Relaxed structures: Cs2TiF4Cl2

Hydrostatic pressure was applied to Cs2TiF4Cl2. The atoms and the lattice relaxed at each pressure.

Cs2TiF4Cl2 (C2/m), relaxed in HSE06 (our DFT code):
{"group": "C2/m", "cell": {"a": 11.538, "b": 7.005, "c": 7.296, "beta": 122.02}, "sites": [["Cl", "4i", 0.2356, 0, 0.288], ["Cs", "4i", 0.236, 0.5, 0.2046], ["F", "8j", 0.0396, 0.1873, 0.8631], ["Ti", "2a", 0, 0, 0]]}

Cs2TiF4Cl2 (C2/m), relaxed in HISS (our DFT code):
{"group": "C2/m", "cell": {"a": 11.495, "b": 6.952, "c": 7.263, "beta": 121.87}, "sites": [["Cl", "4i", 0.2338, 0, 0.2897], ["Cs", "4i", 0.2356, 0.5, 0.2026], ["F", "8j", 0.0414, 0.1881, 0.865], ["Ti", "2a", 0, 0, 0]]}

Cs2TiF4Cl2 (C2/m), at 1 GPa, relaxed in PBEsol (our DFT code):
{"group": "C2/m", "cell": {"a": 10.815, "b": 6.83, "c": 6.828, "beta": 129.08}, "sites": [["Cl", "4i", 0.2182, 0.5, 0.7181], ["Cs", "4i", 0.2498, 0, 0.7498], ["F", "8j", 0.0002, 0.1922, 0.8079], ["Ti", "2a", 0, 0, 0]]}

Cs2TiF4Cl2 (C2/m), at 1 GPa, relaxed in r2SCAN (our DFT code):
{"group": "C2/m", "cell": {"a": 10.828, "b": 6.919, "c": 6.917, "beta": 129.64}, "sites": [["Cl", "4i", 0.2151, 0.5, 0.7156], ["Cs", "4i", 0.25, 0, 0.7494], ["F", "8j", 0.0001, 0.19, 0.1901], ["Ti", "2a", 0, 0, 0]]}

Cs2TiF4Cl2 (C2/m), at 1 GPa, relaxed in HSE06 (our DFT code):
{"group": "C2/m", "cell": {"a": 11.095, "b": 6.967, "c": 6.967, "beta": 128.85}, "sites": [["Cl", "4i", 0.2248, 0.5, 0.7257], ["Cs", "4i", 0.25, 0.5, 0.2507], ["F", "8j", 0.0003, 0.1876, 0.1879], ["Ti", "2a", 0, 0, 0]]}

Cs2TiF4Cl2 (C2/m), at 1 GPa, relaxed in LDA (CP2K):
{"group": "C2/m", "cell": {"a": 10.402, "b": 6.703, "c": 6.698, "beta": 129.99}, "sites": [["Cl", "4i", 0.2076, 0.5, 0.7076], ["Cs", "4i", 0.2497, 0, 0.7497], ["F", "8j", 0.0002, 0.1948, 0.8051], ["Ti", "2a", 0, 0, 0]]}

Cs2TiF4Cl2 (C2/m), at 2 GPa, relaxed in PBEsol (our DFT code):
{"group": "C2/m", "cell": {"a": 10.594, "b": 6.754, "c": 6.758, "beta": 129.57}, "sites": [["Cl", "4i", 0.2116, 0.5, 0.7116], ["Cs", "4i", 0.2499, 0.5, 0.25], ["F", "8j", 0.0002, 0.1945, 0.8058], ["Ti", "2a", 0, 0, 0]]}

Cs2TiF4Cl2 (C2/m), at 2 GPa, relaxed in r2SCAN (our DFT code):
{"group": "C2/m", "cell": {"a": 10.648, "b": 6.841, "c": 6.841, "beta": 129.95}, "sites": [["Cl", "4i", 0.2103, 0.5, 0.7104], ["Cs", "4i", 0.25, 0, 0.7498], ["F", "8j", 0, 0.1922, 0.1922], ["Ti", "2a", 0, 0, 0]]}

Cs2TiF4Cl2 (C2/m), at 2 GPa, relaxed in HSE06 (our DFT code):
{"group": "C2/m", "cell": {"a": 10.819, "b": 6.882, "c": 6.888, "beta": 129.44}, "sites": [["Cl", "4i", 0.2168, 0.5, 0.7171], ["Cs", "4i", 0.25, 0, 0.7495], ["F", "8j", 0.0001, 0.1899, 0.8103], ["Ti", "2a", 0, 0, 0]]}

Cs2TiF4Cl2 (C2/m), at 2 GPa, relaxed in HISS (our DFT code):
{"group": "C2/m", "cell": {"a": 10.74, "b": 6.844, "c": 6.85, "beta": 129.5}, "sites": [["Cl", "4i", 0.2161, 0.5, 0.7173], ["Cs", "4i", 0.2499, 0, 0.7489], ["F", "8j", 0.0004, 0.1904, 0.1906], ["Ti", "2a", 0, 0, 0]]}

Cs2TiF4Cl2 (C2/m), at 2 GPa, relaxed in LDA (CP2K):
{"group": "C2/m", "cell": {"a": 10.288, "b": 6.642, "c": 6.643, "beta": 130.17}, "sites": [["Cl", "4i", 0.2046, 0.5, 0.7048], ["Cs", "4i", 0.2498, 0, 0.7497], ["F", "8j", 0, 0.1966, 0.8034], ["Ti", "2a", 0, 0, 0]]}

Cs2TiF4Cl2 (C2/m), at 3 GPa, relaxed in PBEsol (our DFT code):
{"group": "C2/m", "cell": {"a": 10.438, "b": 6.692, "c": 6.693, "beta": 129.78}, "sites": [["Cl", "4i", 0.2076, 0.5, 0.7078], ["Cs", "4i", 0.2498, 0.5, 0.2501], ["F", "8j", 0.0002, 0.1963, 0.8039], ["Ti", "2a", 0, 0, 0]]}

Cs2TiF4Cl2 (C2/m), at 3 GPa, relaxed in BEEF-vdW (VASP):
{"group": "C2/m", "cell": {"a": 10.782, "b": 6.918, "c": 6.918, "beta": 129.85}, "sites": [["Cl", "4i", 0.2127, 0.5, 0.7128], ["Cs", "4i", 0.2498, 0.5, 0.2498], ["F", "8j", 0.0001, 0.193, 0.8072], ["Ti", "2a", 0, 0, 0]]}

Cs2TiF4Cl2 (C2/m), at 3 GPa, relaxed in r2SCAN (our DFT code):
{"group": "C2/m", "cell": {"a": 10.513, "b": 6.775, "c": 6.776, "beta": 130.09}, "sites": [["Cl", "4i", 0.2071, 0.5, 0.7071], ["Cs", "4i", 0.25, 0.5, 0.2501], ["F", "8j", 0.0001, 0.194, 0.8061], ["Ti", "2a", 0, 0, 0]]}

Cs2TiF4Cl2 (C2/m), at 3 GPa, relaxed in HSE06 (our DFT code):
{"group": "C2/m", "cell": {"a": 10.632, "b": 6.813, "c": 6.815, "beta": 129.72}, "sites": [["Cl", "4i", 0.2119, 0.5, 0.7123], ["Cs", "4i", 0.2499, 0.5, 0.2505], ["F", "8j", 0.0002, 0.1918, 0.8085], ["Ti", "2a", 0, 0, 0]]}

Cs2TiF4Cl2 (C2/m), at 3 GPa, relaxed in HISS (our DFT code):
{"group": "C2/m", "cell": {"a": 10.558, "b": 6.78, "c": 6.782, "beta": 129.8}, "sites": [["Cl", "4i", 0.2111, 0.5, 0.7124], ["Cs", "4i", 0.2499, 0, 0.7487], ["F", "8j", 0.0005, 0.1924, 0.1926], ["Ti", "2a", 0, 0, 0]]}

Cs2TiF4Cl2 (C2/m), at 3 GPa, relaxed in LDA (SIESTA):
{"group": "C2/m", "cell": {"a": 10.17, "b": 6.567, "c": 6.568, "beta": 130.04}, "sites": [["Cl", "4i", 0.2021, 0.5, 0.7026], ["Cs", "4i", 0.2499, 0, 0.7493], ["F", "8j", 0.0002, 0.1995, 0.8006], ["Ti", "2a", 0, 0, 0]]}
